Computed properties of Ba2NiB6O12 (R-3)

Ba2NiB6O12 was modelled from Ba2CoB6O12 (R-3) by replacing Co by Ni.

Quantum ESPRESSO relaxed the cell in PBEsol, with GBRV 1.5 ultrasoft PBEsol pseudopotentials, cutoffs of 45 Ry for the orbitals and 360 Ry for the density, and Gaussian smearing of 0.1 eV. That geometry also served for rev-vdW-DF2 (VASP). A copy was also relaxed with the machine-learned potential PET-OMat-S.

Computing times, on virtual CPUs of a shared server
Method | k-points | One run
PBEsol (Quantum ESPRESSO) | 5×5×5 | 2.3 min on 16 CPUs
rev-vdW-DF2 (VASP) | 5×5×5 | not given
PET-OMat-S | n/a | under 1 s on 1 CPU
One run is the wall time to compute the 21-atom cell from scratch, at fixed geometry with those k-points, plus any analysis of its bands, orbitals and charges, which differs between methods.

The spins were started parallel, and another order may lie lower.

Method | Band gap (eV) | Formation energy (eV/atom) | Spin moment per atom (μB) | Volume per atom (Å³)
PBEsol | 1.46 | −2.483 | 0.10 | 11.16
PET-OMat-S | n/a | n/a | n/a | 11.83
rev-vdW-DF2 | 1.71 | n/a | 0.10 | n/a

In PBEsol the valence edge is mainly Ni d; the conduction edge is mainly Ni d. In VASP, PBEsol gives a band gap of 1.63 eV.

At 0 K, PET-OMat-S finds no imaginary vibration at the zone centre.

The crystal is trigonal (R-3). Its primitive cell in extended XYZ format, in Å:
21
Lattice="3.5161 2.03 5.4701 -3.5161 2.03 5.4701 0 -4.0601 5.4701" pbc="T T T"
B 0.994 -1.032 9.677
B 0.396 1.377 9.677
B -1.391 -0.345 9.677
B -0.994 1.032 6.733
B -0.396 -1.377 6.733
B 1.391 0.345 6.733
O 1.342 0.327 9.675
O -0.954 0.998 9.675
O -0.388 -1.325 9.675
O -1.342 -0.327 6.735
O 0.954 -0.998 6.735
O 0.388 1.325 6.735
O 1.867 -2.034 9.652
O 0.828 2.634 9.652
O -2.695 -0.6 9.652
O -1.867 2.034 6.758
O -0.828 -2.634 6.758
O 2.695 0.6 6.758
Ni 0 0 0
Ba 0 0 3.443
Ba 0 0 12.967